Relaxed structures from a DFT study of Fe on In's site in InP (F-43m)

They can include metastable forms and reference structures, such as a clean host or a free molecule. Learned potentials proposed many of the starting structures, and made any amorphous part.

A periodic cell (FeIn26P27, charge -1, atomic moments summing to 3.5 μB), relaxed in r2SCAN+rVV10:
54
Lattice="-8.8286 0 8.8286 0 8.8286 8.8286 -8.8286 8.8286 0" pbc="T T T"
P -4.415 4.418 4.415
P -7.359 7.361 4.394
P -10.3 10.302 4.404
In -2.939 2.951 5.888
In -5.888 5.909 5.881
In -8.831 8.831 5.875
P -7.346 4.412 7.35
P -10.301 7.352 7.359
P -4.399 7.357 7.359
P -13.251 10.304 7.355
P -7.357 10.298 7.356
P -10.299 13.255 7.357
In -8.828 5.876 8.829
In -11.782 8.833 8.828
In -5.875 8.833 8.828
In -8.829 11.786 8.828
Fe -8.823 17.613 8.833
In -14.758 11.739 8.856
In -11.743 14.749 8.865
P -16.306 10.212 10.18
P -10.217 16.27 10.214
P -10.309 4.412 10.308
P -13.258 7.359 10.299
P -7.354 7.353 10.301
P -10.3 10.298 10.303
P -4.404 10.303 10.304
P -13.249 13.234 10.289
P -7.357 13.257 10.3
In -14.761 8.877 11.721
In -17.63 11.741 11.726
In -8.869 14.749 11.74
In -11.738 17.641 11.738
In -11.772 5.909 11.773
In -8.827 8.832 11.781
In -11.781 11.78 11.78
In -5.892 11.78 11.767
In -14.71 14.706 11.778
P -13.241 10.282 13.244
P -16.196 13.232 13.241
P -13.242 16.192 13.243
P -10.297 7.361 13.262
P -7.355 10.302 13.255
P -10.287 13.23 13.25
In -14.703 11.779 14.707
In -11.776 14.706 14.708
In -17.619 14.751 14.746
In -14.748 17.641 14.748
In -11.724 8.875 14.765
In -8.857 11.737 14.762
P -13.231 13.231 16.199
P -10.174 10.202 16.311
P -16.266 16.269 16.274
In -11.724 11.733 17.628
In -14.741 14.747 17.618

A periodic cell (FeIn26P27, charge +1), relaxed in r2SCAN+rVV10:
54
Lattice="-8.8286 0 8.8286 0 8.8286 8.8286 -8.8286 8.8286 0" pbc="T T T"
In -2.902 2.907 0.029
In -5.912 5.927 0.015
In -2.923 0.031 2.921
In -0.026 2.909 2.904
In -5.886 2.966 2.945
In -8.817 5.926 2.914
In -2.952 5.897 2.952
P -4.413 4.417 4.416
P -7.361 7.367 4.418
P -10.295 10.293 4.428
In -5.905 0.031 5.905
In -8.805 2.906 5.927
In -2.944 2.965 5.884
In -11.767 5.878 5.89
In -5.88 5.896 5.874
In -0.014 5.929 5.914
In -8.828 8.829 5.902
In -2.9 8.832 5.931
In -5.888 11.774 5.887
P -7.358 4.423 7.358
P -10.3 7.35 7.356
P -4.421 7.366 7.361
P -13.228 10.293 7.361
P -7.356 10.301 7.358
P -10.289 13.243 7.366
In -5.925 2.91 8.8
In -8.828 5.899 8.828
In -2.916 5.928 8.81
In -11.754 8.829 8.829
In -5.903 8.829 8.828
In -8.827 11.763 8.829
Fe -8.823 17.605 8.833
P -16.406 10.097 10.077
P -10.128 16.382 10.124
P -10.297 4.424 10.3
P -13.236 7.368 10.297
P -7.357 7.351 10.302
P -10.299 10.301 10.301
P -4.429 10.293 10.298
P -13.245 13.233 10.29
P -7.364 13.244 10.292
In -14.756 8.832 11.729
In -5.89 5.881 11.767
In -8.829 8.831 11.757
In -11.769 11.774 11.77
P -10.295 7.367 13.24
P -13.241 10.3 13.244
P -7.359 10.294 13.232
P -16.195 13.233 13.24
P -10.29 13.231 13.247
P -13.24 16.178 13.243
P -13.237 13.23 16.197
P -10.075 10.09 16.415
P -16.357 16.383 16.362

A periodic cell (FeIn26P27, charge +1, atomic moments summing to 2.2 μB), relaxed in r2SCAN+rVV10:
54
Lattice="-8.8286 0 8.8286 0 8.8286 8.8286 -8.8286 8.8286 0" pbc="T T T"
In -2.929 0.035 2.932
In -5.895 2.969 2.934
In -8.825 5.945 2.925
In -2.935 5.871 2.937
In -8.84 11.733 2.923
P -4.411 4.406 4.416
P -7.343 7.353 4.429
P -10.292 10.291 4.436
In -5.9 0.037 5.895
In -2.932 2.971 5.894
In -11.773 5.888 5.889
In -5.89 5.87 5.894
In -8.816 8.824 5.904
P -4.423 7.358 7.346
P -7.37 4.376 7.367
P -10.296 7.346 7.36
P -13.225 10.294 7.36
P -7.354 10.305 7.365
P -10.286 13.266 7.367
Fe -8.827 0.002 8.828
In -14.732 5.941 8.835
In -8.829 5.88 8.827
In -2.92 5.944 8.819
In -11.761 8.823 8.836
In -5.893 8.826 8.826
In -14.741 11.726 8.826
In -2.921 11.727 8.815
In -8.824 11.786 8.833
P -16.297 10.091 10.186
P -10.184 16.347 10.174
P -10.291 4.377 10.286
P -7.36 7.346 10.296
P -13.229 7.353 10.316
P -10.299 10.306 10.295
P -4.424 10.296 10.3
P -13.241 13.239 10.29
P -7.363 13.271 10.297
In -5.888 5.887 11.766
In -14.718 8.836 11.772
In -8.835 8.828 11.753
In -11.769 11.782 11.767
P -10.309 7.361 13.232
P -13.244 10.31 13.241
P -7.363 10.295 13.227
P -16.194 13.242 13.247
P -10.295 13.245 13.24
P -13.243 16.184 13.243
In -8.839 5.95 14.736
In -11.766 8.848 14.719
In -8.835 11.732 14.731
In -14.717 11.782 14.718
P -13.246 13.242 16.194
P -10.187 10.103 16.302
P -16.29 16.348 16.323

A periodic cell (FeIn26P27, charge +1, atomic moments summing to 3.6 μB), relaxed in r2SCAN+rVV10:
54
Lattice="-8.8286 0 8.8286 0 8.8286 8.8286 -8.8286 8.8286 0" pbc="T T T"
In -2.921 0.021 2.92
In -5.887 2.953 2.942
In -8.832 5.911 2.926
P -4.414 4.408 4.415
P -7.352 7.357 4.405
P -10.29 10.294 4.413
In -5.909 0.021 5.908
In -8.836 2.93 5.916
In -2.942 2.952 5.884
In -11.771 5.893 5.888
In -5.883 5.902 5.88
In -8.822 8.83 5.886
P -7.357 4.411 7.356
P -10.298 7.355 7.359
P -4.406 7.358 7.352
P -13.244 10.294 7.365
P -7.352 10.296 7.355
P -10.297 13.236 7.359
In -11.74 2.93 8.825
In -5.914 2.933 8.83
In -14.732 5.911 8.829
In -8.828 5.896 8.829
In -2.926 5.912 8.825
In -11.771 8.831 8.835
In -5.886 8.831 8.823
In -8.829 11.77 8.828
Fe -8.825 17.625 8.832
P -16.305 10.188 10.178
P -10.212 16.265 10.208
P -10.298 4.412 10.301
P -13.25 7.357 10.305
P -7.356 7.356 10.302
P -10.303 10.296 10.304
P -4.412 10.295 10.293
P -13.244 13.235 10.297
P -7.36 13.237 10.299
In -8.823 2.933 11.742
In -14.744 8.861 11.742
In -11.776 5.901 11.775
In -5.885 5.894 11.771
In -8.835 8.832 11.772
In -11.775 11.779 11.776
P -13.241 10.289 13.245
P -7.364 10.296 13.246
P -16.187 13.236 13.242
P -10.296 13.236 13.247
P -13.241 16.188 13.245
P -10.304 7.356 13.252
In -8.828 5.912 14.731
In -11.739 8.861 14.746
In -14.709 11.779 14.712
P -13.238 13.235 16.192
P -10.173 10.18 16.316
P -16.275 16.265 16.277

A periodic cell (FeIn26P27, charge -3, atomic moments summing to 2 μB), relaxed in r2SCAN+rVV10:
54
Lattice="-8.8286 0 8.8286 0 8.8286 8.8286 -8.8286 8.8286 0" pbc="T T T"
P -4.413 4.415 4.415
P -7.363 7.349 4.384
P -10.309 10.295 4.392
In -5.892 5.91 5.889
In -8.827 8.831 5.859
In -11.761 11.772 5.895
P -7.346 4.39 7.349
P -13.263 10.296 7.347
P -10.3 7.346 7.355
P -4.383 7.347 7.365
P -7.354 10.299 7.357
P -10.301 13.267 7.355
Fe -8.838 0.074 8.822
In -8.829 5.856 8.827
In -11.797 8.83 8.829
In -5.861 8.831 8.827
In -8.828 11.804 8.831
In -14.77 11.706 8.89
In -11.685 14.792 8.917
P -16.345 10.142 10.14
P -10.088 16.382 10.092
P -10.307 4.39 10.311
P -7.354 7.345 10.302
P -13.273 7.352 10.297
P -10.302 10.297 10.304
P -4.391 10.294 10.313
P -13.242 13.234 10.287
P -7.352 13.27 10.303
In -14.784 8.901 11.705
In -17.594 11.705 11.715
In -8.919 14.792 11.687
In -11.686 17.565 11.688
In -11.767 5.91 11.766
In -8.829 8.83 11.796
In -11.793 11.779 11.799
In -5.897 11.772 11.761
In -14.698 14.691 11.787
P -13.236 10.258 13.246
P -16.197 13.233 13.244
P -10.287 13.236 13.247
P -13.243 16.198 13.243
P -10.291 7.348 13.274
P -7.343 10.292 13.268
In -14.686 11.777 14.691
In -11.789 14.69 14.699
In -11.702 8.893 14.781
In -8.888 11.71 14.764
In -17.566 14.793 14.8
In -14.797 17.564 14.801
P -13.242 13.235 16.201
P -10.149 10.156 16.337
P -16.393 16.383 16.4
In -11.72 11.712 17.599
In -14.797 14.794 17.569

A periodic cell (FeIn26P27, charge -2, atomic moments summing to 2.7 μB), relaxed in r2SCAN+rVV10:
54
Lattice="-8.8286 0 8.8286 0 8.8286 8.8286 -8.8286 8.8286 0" pbc="T T T"
P -4.414 4.425 4.413
P -7.357 7.353 4.39
P -10.306 10.304 4.398
In -2.94 2.95 5.889
In -5.893 5.908 5.891
In -8.829 8.833 5.863
P -7.351 4.4 7.353
P -10.3 7.354 7.356
P -4.391 7.354 7.359
P -13.257 10.303 7.353
P -7.358 10.298 7.359
P -10.303 13.261 7.355
In -8.829 5.871 8.829
In -11.792 8.832 8.829
In -5.866 8.832 8.829
In -8.828 11.799 8.829
Fe -8.826 17.639 8.83
In -14.769 11.719 8.879
In -11.716 14.77 8.889
P -16.32 10.172 10.164
P -10.171 16.316 10.172
P -10.304 4.399 10.307
P -13.266 7.354 10.3
P -7.354 7.353 10.304
P -10.297 10.299 10.3
P -4.397 10.302 10.307
P -13.243 13.236 10.285
P -7.352 13.263 10.305
In -14.772 8.893 11.714
In -17.606 11.719 11.716
In -8.892 14.769 11.716
In -11.718 17.604 11.718
In -11.765 5.908 11.764
In -8.829 8.832 11.793
In -11.783 11.783 11.784
In -5.892 11.777 11.766
In -14.703 14.701 11.783
P -13.241 10.28 13.245
P -16.2 13.236 13.242
P -10.283 13.235 13.247
P -13.242 16.195 13.244
P -10.298 7.353 13.267
P -7.35 10.302 13.261
In -14.702 11.783 14.702
In -11.781 14.701 14.704
In -11.713 8.891 14.773
In -8.878 11.719 14.771
In -17.597 14.769 14.77
In -14.766 17.605 14.768
P -13.238 13.234 16.202
P -10.162 10.17 16.324
P -16.313 16.316 16.314
In -11.715 11.718 17.608
In -14.769 14.769 17.593

A periodic cell (FeIn26P27, atomic moments summing to 1 μB), relaxed in r2SCAN+rVV10:
54
Lattice="-8.8286 0 8.8286 0 8.8286 8.8286 -8.8286 8.8286 0" pbc="T T T"
In -2.897 0.021 2.898
In -5.891 2.954 2.937
In -8.832 5.949 2.907
In -2.934 5.869 2.936
In -8.81 11.718 2.908
P -4.412 4.402 4.416
P -7.341 7.352 4.422
P -10.292 10.292 4.423
In -5.932 0.022 5.931
In -2.937 2.954 5.892
In -5.892 5.869 5.894
In -8.82 8.822 5.893
P -4.418 7.358 7.344
P -7.365 4.375 7.362
P -10.294 7.344 7.362
P -13.234 10.292 7.365
P -7.356 10.303 7.36
P -10.294 13.255 7.362
Fe -8.826 0.029 8.832
In -8.829 5.867 8.828
In -14.753 5.951 8.828
In -2.898 5.956 8.826
In -11.765 8.82 8.836
In -5.892 8.823 8.824
In -14.754 11.716 8.845
In -8.826 11.785 8.831
P -10.116 16.359 10.129
P -16.313 10.086 10.175
P -10.292 4.375 10.294
P -7.36 7.344 10.297
P -13.236 7.355 10.318
P -10.299 10.302 10.3
P -4.418 10.294 10.294
P -13.239 13.251 10.281
P -7.357 13.258 10.301
In -8.834 8.824 11.764
In -14.725 8.851 11.764
In -11.772 11.791 11.767
In -14.71 14.715 11.774
P -10.312 7.357 13.237
P -13.242 10.316 13.243
P -7.363 10.295 13.237
P -16.201 13.252 13.248
P -10.291 13.252 13.239
P -13.244 16.208 13.243
In -11.757 8.857 14.726
In -8.856 11.72 14.745
In -14.717 11.79 14.714
In -11.779 14.718 14.71
In -8.829 5.955 14.756
P -13.248 13.25 16.199
P -10.169 10.098 16.312
P -16.358 16.36 16.37
In -11.736 11.718 17.631

A periodic cell (FeIn26P27, atomic moments summing to 2.9 μB), relaxed in r2SCAN+rVV10:
54
Lattice="-8.8286 0 8.8286 0 8.8286 8.8286 -8.8286 8.8286 0" pbc="T T T"
Fe -8.821 8.814 0.006
In -2.893 0.005 2.894
In -5.888 2.943 2.944
P -4.416 4.406 4.414
P -7.349 7.356 4.398
P -10.288 10.294 4.406
In -5.939 0.004 5.934
In -2.943 2.944 5.88
In -11.777 5.897 5.881
In -5.887 5.899 5.883
In -8.819 8.826 5.88
P -4.4 7.353 7.348
P -7.356 4.407 7.357
P -10.302 7.361 7.358
P -13.254 10.299 7.362
P -7.349 10.294 7.356
P -10.3 13.233 7.355
In -8.829 5.892 8.827
In -11.787 8.827 8.835
In -5.873 8.826 8.823
In -8.828 11.771 8.828
In -11.745 14.74 8.835
In -14.757 11.75 8.853
P -16.298 10.183 10.193
P -10.189 16.264 10.169
P -10.299 4.41 10.301
P -13.257 7.351 10.31
P -7.355 7.359 10.302
P -10.306 10.296 10.301
P -4.402 10.299 10.294
P -13.248 13.242 10.296
P -7.356 13.237 10.303
In -8.808 2.929 11.737
In -14.747 8.875 11.738
In -8.84 14.746 11.74
In -11.773 5.898 11.774
In -5.877 5.9 11.777
In -8.837 8.829 11.777
In -11.781 11.78 11.776
P -13.24 10.292 13.247
P -16.184 13.245 13.243
P -10.297 13.243 13.244
P -13.24 16.214 13.247
P -10.305 7.355 13.258
P -7.368 10.297 13.254
In -14.703 11.781 14.711
In -17.649 14.745 14.744
In -11.731 8.875 14.751
In -8.854 11.753 14.753
P -13.233 13.241 16.193
P -10.18 10.175 16.305
P -16.301 16.262 16.315
In -11.725 11.747 17.631
In -14.742 14.738 17.645

A periodic cell (FeIn26P27, atomic moments summing to 4.2 μB), relaxed in r2SCAN+rVV10:
54
Lattice="-8.8286 0 8.8286 0 8.8286 8.8286 -8.8286 8.8286 0" pbc="T T T"
In -2.923 0.01 2.923
In -5.887 2.958 2.943
P -4.413 4.416 4.416
P -7.36 7.361 4.411
P -10.296 10.299 4.419
In -5.906 0.011 5.905
In -8.829 2.918 5.917
In -2.942 2.956 5.885
In -11.77 5.886 5.888
In -5.884 5.899 5.878
In -8.827 8.831 5.889
P -7.356 4.42 7.355
P -10.298 7.356 7.36
P -4.413 7.36 7.359
P -13.237 10.3 7.358
P -7.356 10.298 7.359
P -10.294 13.244 7.361
In -11.738 2.918 8.833
In -5.917 2.921 8.824
In -14.733 5.912 8.821
In -8.828 5.891 8.828
In -2.925 5.911 8.832
In -11.769 8.831 8.829
In -5.888 8.831 8.828
In -8.828 11.771 8.829
Fe -8.825 17.623 8.832
P -16.314 10.187 10.169
P -10.213 16.286 10.207
P -10.299 4.42 10.303
P -13.243 7.362 10.299
P -7.358 7.357 10.3
P -10.299 10.298 10.3
P -4.418 10.299 10.301
P -13.248 13.235 10.295
P -7.362 13.245 10.297
In -8.829 2.921 11.742
In -14.746 8.851 11.74
In -11.777 5.898 11.776
In -5.887 5.888 11.77
In -8.83 8.832 11.769
In -11.774 11.775 11.773
In -8.841 14.741 11.751
P -10.297 7.36 13.246
P -13.24 10.293 13.245
P -7.358 10.3 13.24
P -16.188 13.235 13.239
P -13.241 16.185 13.244
P -10.296 13.233 13.25
In -8.82 5.912 14.733
In -11.739 8.848 14.748
In -14.71 11.775 14.714
P -13.233 13.233 16.194
P -10.164 10.178 16.324
P -16.274 16.286 16.277

A periodic cell (FeIn63P64, charge -1, atomic moments summing to 3.5 μB), relaxed in r2SCAN+rVV10:
128
Lattice="-11.7714 0 11.7714 0 11.7714 11.7714 -11.7714 11.7714 0" pbc="T T T"
In -5.877 2.938 2.937
In -8.832 5.895 2.936
P -4.415 4.417 4.415
P -7.358 7.362 4.413
P -10.301 10.299 4.402
P -13.245 13.244 4.404
In -8.832 2.939 5.891
In -2.939 2.94 5.88
In -5.886 5.891 5.886
In -8.835 8.837 5.88
In -11.773 11.771 5.87
P -7.357 4.417 7.357
P -10.3 7.356 7.356
P -4.413 7.362 7.358
P -13.244 10.301 7.352
P -7.353 10.302 7.356
P -16.19 13.243 7.355
P -10.302 13.241 7.353
P -13.244 16.189 7.357
In -5.894 2.939 8.834
In -8.833 5.882 8.835
In -2.939 5.896 8.835
In -11.775 8.829 8.826
In -5.878 8.837 8.837
In -14.717 11.771 8.825
In -8.827 11.775 8.826
In -11.77 14.717 8.826
P -10.299 4.404 10.299
P -13.24 7.354 10.302
P -7.355 7.358 10.302
P -16.19 10.302 10.299
P -10.299 10.299 10.3
P -4.399 10.301 10.303
P -19.142 13.241 10.298
P -13.244 13.243 10.299
P -7.354 13.24 10.303
P -16.188 16.187 10.3
P -10.302 16.189 10.301
P -13.241 19.141 10.298
In -11.771 5.871 11.772
In -14.716 8.829 11.767
In -8.827 8.829 11.776
In -17.672 11.771 11.77
In -11.771 11.772 11.771
In -5.871 11.771 11.774
In -20.645 14.671 11.799
In -14.716 14.717 11.774
In -8.827 14.716 11.769
In -17.658 17.657 11.78
In -11.771 17.672 11.771
In -14.671 20.64 11.802
Fe -11.771 23.536 11.773
P -22.182 13.151 13.138
P -13.135 22.16 13.14
P -13.243 4.404 13.244
P -16.187 7.357 13.241
P -10.302 7.354 13.242
P -19.143 10.301 13.24
P -13.243 10.299 13.243
P -7.353 10.301 13.245
P -16.189 13.241 13.241
P -10.299 13.243 13.244
P -4.4 13.241 13.245
P -19.142 16.174 13.235
P -13.241 16.189 13.242
P -7.355 16.186 13.243
P -16.175 19.137 13.238
P -10.301 19.141 13.244
In -14.71 5.881 14.709
In -17.666 8.837 14.705
In -11.768 8.829 14.717
In -20.654 11.801 14.662
In -14.716 11.774 14.716
In -8.826 11.771 14.718
In -23.514 14.673 14.672
In -17.667 14.714 14.712
In -11.773 14.717 14.717
In -20.6 17.65 14.714
In -14.716 17.661 14.716
In -17.649 20.598 14.716
In -11.805 20.638 14.676
In -14.663 23.513 14.666
P -13.242 7.356 16.187
P -16.19 10.302 16.186
P -10.299 10.301 16.191
P -19.147 13.233 16.168
P -13.24 13.24 16.19
P -7.352 13.243 16.188
P -22.078 16.174 16.175
P -16.186 16.18 16.185
P -10.298 16.189 16.186
P -19.127 19.125 16.184
P -13.238 19.134 16.179
P -16.168 22.079 16.17
In -14.709 8.838 17.662
In -17.657 11.783 17.657
In -11.77 11.771 17.673
In -20.6 14.715 17.65
In -14.713 14.714 17.665
In -23.536 17.656 17.655
In -17.657 17.654 17.658
In -11.778 17.655 17.659
In -20.598 20.597 17.663
In -14.717 20.597 17.652
In -17.657 23.532 17.658
P -13.242 10.298 19.141
P -16.167 13.233 19.147
P -10.296 13.243 19.139
P -19.126 16.18 19.131
P -13.236 16.174 19.141
P -22.076 19.135 19.137
P -16.186 19.125 19.131
P -19.145 22.079 19.145
In -17.647 14.713 20.604
In -11.799 14.672 20.642
In -14.713 17.649 20.602
In -20.598 17.661 20.598
In -23.509 20.639 20.639
In -17.665 20.598 20.599
In -20.651 23.513 20.65
In -14.66 11.8 20.653
P -16.171 16.173 22.08
P -19.138 19.136 22.076
P -13.131 13.15 22.177
P -22.179 22.161 22.176
In -14.668 14.669 23.516
In -17.656 17.656 23.535
In -20.643 20.64 23.512

A periodic cell (FeIn63P64, atomic moments summing to 4.2 μB), relaxed in r2SCAN+rVV10:
128
Lattice="-11.7714 0 11.7714 0 11.7714 11.7714 -11.7714 11.7714 0" pbc="T T T"
Fe 0 0.001 -0.001
In -5.885 5.886 0
In -5.883 2.943 2.942
In -8.831 5.891 2.941
P -4.414 4.417 4.414
P -7.358 7.36 4.413
P -10.305 10.304 4.41
P -13.241 13.24 4.409
In -5.886 -0.001 5.886
In -8.83 2.943 5.889
In -2.942 2.943 5.881
In -11.773 5.886 5.885
In -5.886 5.889 5.885
In 0.001 5.886 5.886
In -8.831 8.833 5.881
In -11.773 11.773 5.885
In -5.886 11.772 5.885
P -7.357 4.417 7.356
P -10.302 7.359 7.356
P -4.414 7.359 7.357
P -13.245 10.299 7.356
P -7.359 10.302 7.358
P -16.186 13.243 7.356
P -10.3 13.245 7.356
P -13.243 16.186 7.357
In -5.889 2.943 8.828
In -8.83 5.886 8.828
In -2.941 5.891 8.83
In -11.773 8.831 8.829
In -5.883 8.832 8.83
In -14.715 11.773 8.828
In -8.83 11.775 8.829
In -11.771 14.716 8.828
P -10.302 4.413 10.301
P -13.244 7.356 10.299
P -7.358 7.359 10.3
P -16.187 10.299 10.297
P -10.3 10.301 10.3
P -4.411 10.303 10.304
P -19.133 13.241 10.301
P -13.243 13.243 10.299
P -7.356 13.244 10.3
P -16.185 16.186 10.298
P -10.298 16.187 10.298
P -13.24 19.134 10.303
In -11.771 5.886 11.771
In -5.886 5.886 11.771
In -14.714 8.831 11.769
In -8.829 8.83 11.773
In -17.657 11.773 11.769
In -11.772 11.773 11.771
In -5.886 11.772 11.773
In -20.634 14.682 11.775
In -14.714 14.716 11.771
In -8.829 14.715 11.771
In -11.772 17.657 11.771
In -14.683 20.633 11.779
P -22.176 13.138 13.138
P -13.14 22.174 13.139
P -13.241 4.413 13.241
P -16.185 7.359 13.242
P -10.299 7.356 13.244
P -19.132 10.304 13.238
P -13.242 10.301 13.242
P -7.356 10.299 13.245
P -16.187 13.245 13.243
P -10.3 13.243 13.243
P -4.41 13.24 13.242
P -19.143 16.171 13.233
P -13.245 16.187 13.244
P -7.358 16.186 13.244
P -16.173 19.142 13.236
P -10.304 19.133 13.239
In -14.713 5.887 14.713
In -17.661 8.833 14.712
In -11.77 8.831 14.714
In -20.633 11.779 14.681
In -14.713 11.775 14.713
In -8.829 11.772 14.714
In -23.537 14.682 14.68
In -17.663 14.715 14.712
In -11.773 14.715 14.714
In -20.601 17.651 14.712
In -14.717 17.661 14.715
In -17.653 20.6 14.715
In -11.781 20.632 14.682
In -14.682 23.535 14.681
P -13.241 7.359 16.186
P -16.184 10.302 16.184
P -10.297 10.299 16.187
P -19.142 13.236 16.172
P -13.243 13.245 16.187
P -7.357 13.243 16.186
P -22.08 16.172 16.171
P -16.186 16.182 16.186
P -10.3 16.186 16.185
P -19.13 19.126 16.184
P -13.238 19.142 16.172
P -16.172 22.078 16.172
In -14.712 8.832 17.66
In -11.77 11.772 17.657
In -20.601 14.715 17.651
In -14.713 14.714 17.663
In -17.657 17.656 17.657
In -20.599 20.6 17.661
In -14.716 20.6 17.653
P -13.239 10.303 19.132
P -16.172 13.235 19.143
P -10.302 13.241 19.133
P -19.127 16.182 19.129
P -13.234 16.171 19.143
P -22.076 19.142 19.142
P -16.184 19.125 19.13
P -19.142 22.078 19.142
In -14.681 11.778 20.633
In -17.651 14.714 20.602
In -11.777 14.681 20.634
In -20.598 17.661 20.599
In -14.713 17.65 20.602
In -23.534 20.633 20.632
In -17.661 20.6 20.599
In -20.633 23.535 20.632
P -16.171 16.171 22.082
P -19.141 19.142 22.078
P -13.138 13.137 22.177
P -22.174 22.174 22.175
In -14.68 14.681 23.539
In -20.632 20.632 23.535

A periodic cell (FeIn26P27, net moment 5 μB), relaxed in HSE06:
54
Lattice="-8.8286 0 8.8286 0 8.8286 8.8286 -8.8286 8.8286 0" pbc="T T T"
In -2.925 0.011 2.925
In -5.888 2.954 2.942
P -4.414 4.419 4.414
P -7.357 7.361 4.41
P -10.297 10.3 4.417
In -5.903 0.011 5.903
In -8.831 2.921 5.915
In -2.942 2.954 5.885
In -5.886 5.897 5.883
In -8.827 8.831 5.887
P -7.358 4.417 7.357
P -10.301 7.354 7.355
P -4.411 7.361 7.357
P -13.238 10.299 7.359
P -7.354 10.301 7.356
P -10.295 13.245 7.36
In -11.742 2.92 8.83
In -5.913 2.923 8.825
In -14.729 5.908 8.823
In -8.829 5.891 8.829
In -2.928 5.908 8.83
In -11.769 8.831 8.83
In -5.888 8.831 8.828
In -8.828 11.772 8.829
Fe -8.825 17.629 8.832
P -16.29 10.206 10.193
P -10.227 16.267 10.223
P -10.299 4.416 10.302
P -13.246 7.361 10.301
P -7.354 7.354 10.304
P -10.302 10.302 10.303
P -4.416 10.3 10.3
P -13.246 13.235 10.293
P -7.36 13.246 10.298
In -8.828 2.922 11.745
In -14.741 8.849 11.745
In -11.772 5.898 11.772
In -8.83 8.831 11.769
In -11.776 11.777 11.776
In -14.712 14.712 11.774
In -8.837 14.737 11.755
P -10.298 7.362 13.248
P -13.241 10.292 13.245
P -7.359 10.3 13.242
P -16.19 13.235 13.24
P -10.292 13.235 13.248
P -13.241 16.189 13.244
In -8.823 5.909 14.73
In -11.743 8.848 14.743
In -14.708 11.777 14.711
In -11.773 14.711 14.713
P -13.236 13.235 16.195
P -10.188 10.198 16.3
P -16.259 16.267 16.262

A periodic cell (FeIn26P27, charge -1, net moment 4 μB), relaxed in HSE06:
54
Lattice="-8.8286 0 8.8286 0 8.8286 8.8286 -8.8286 8.8286 0" pbc="T T T"
In -5.887 2.952 2.941
P -4.414 4.423 4.414
P -7.36 7.359 4.405
P -10.303 10.301 4.412
In -2.943 2.953 5.886
In -5.887 5.903 5.885
In -8.828 8.834 5.878
P -7.356 4.416 7.354
P -10.3 7.355 7.353
P -4.405 7.362 7.358
P -13.243 10.301 7.356
P -7.354 10.3 7.357
P -10.3 13.248 7.359
In -8.829 5.886 8.828
In -11.776 8.832 8.828
In -5.88 8.831 8.83
In -14.749 11.746 8.847
In -8.829 11.78 8.828
Fe -8.823 17.616 8.833
In -11.749 14.743 8.856
P -16.281 10.232 10.202
P -10.236 16.252 10.233
P -10.3 4.416 10.305
P -13.252 7.362 10.299
P -7.356 7.354 10.306
P -10.301 10.3 10.302
P -4.411 10.301 10.302
P -13.246 13.234 10.293
P -7.357 13.247 10.3
In -14.757 8.869 11.731
In -17.636 11.744 11.737
In -8.859 14.743 11.745
In -11.745 17.643 11.743
In -11.771 5.904 11.77
In -8.829 8.833 11.779
In -11.779 11.777 11.781
In -14.708 14.709 11.777
P -13.242 10.283 13.245
P -7.354 10.302 13.247
P -16.193 13.236 13.239
P -10.289 13.234 13.249
P -13.241 16.19 13.245
P -10.296 7.358 13.253
In -14.706 11.777 14.705
In -17.628 14.743 14.741
In -11.776 14.707 14.71
In -14.741 17.644 14.742
In -11.728 8.868 14.755
In -8.851 11.741 14.752
P -13.237 13.232 16.196
P -10.199 10.223 16.289
P -16.248 16.251 16.254
In -11.733 11.742 17.637
In -14.737 14.742 17.628

A periodic cell (FeIn26P27, charge -2, net moment 3 μB), relaxed in HSE06:
54
Lattice="-8.8286 0 8.8286 0 8.8286 8.8286 -8.8286 8.8286 0" pbc="T T T"
P -4.414 4.418 4.415
P -7.36 7.36 4.401
P -10.305 10.303 4.404
In -5.891 5.905 5.888
In -8.832 8.834 5.872
In -11.765 11.779 5.891
P -7.351 4.405 7.354
P -10.302 7.35 7.355
P -4.401 7.357 7.36
P -13.252 10.303 7.351
P -7.351 10.3 7.353
P -10.297 13.257 7.359
In -8.828 5.873 8.828
In -11.785 8.835 8.825
In -5.872 8.834 8.831
In -8.829 11.785 8.828
Fe -8.826 17.633 8.831
In -14.766 11.723 8.874
In -11.722 14.767 8.883
P -16.308 10.188 10.177
P -10.19 16.299 10.19
P -10.304 4.406 10.305
P -13.254 7.359 10.297
P -7.353 7.351 10.305
P -10.303 10.299 10.307
P -4.404 10.303 10.307
P -13.245 13.237 10.285
P -7.359 13.256 10.297
In -14.769 8.887 11.715
In -17.612 11.723 11.719
In -8.884 14.766 11.721
In -11.723 17.61 11.722
In -11.769 5.904 11.767
In -8.825 8.834 11.788
In -11.786 11.784 11.787
In -5.893 11.779 11.765
In -14.703 14.702 11.783
P -13.241 10.276 13.244
P -16.201 13.237 13.241
P -10.281 13.236 13.248
P -13.241 16.196 13.244
P -10.297 7.358 13.257
P -7.349 10.303 13.255
In -14.698 11.784 14.7
In -11.782 14.7 14.704
In -11.716 8.886 14.771
In -8.874 11.722 14.768
In -17.603 14.767 14.763
In -14.762 17.61 14.763
P -13.238 13.236 16.205
P -10.174 10.184 16.311
P -16.296 16.299 16.296
In -11.718 11.721 17.612
In -14.763 14.767 17.602
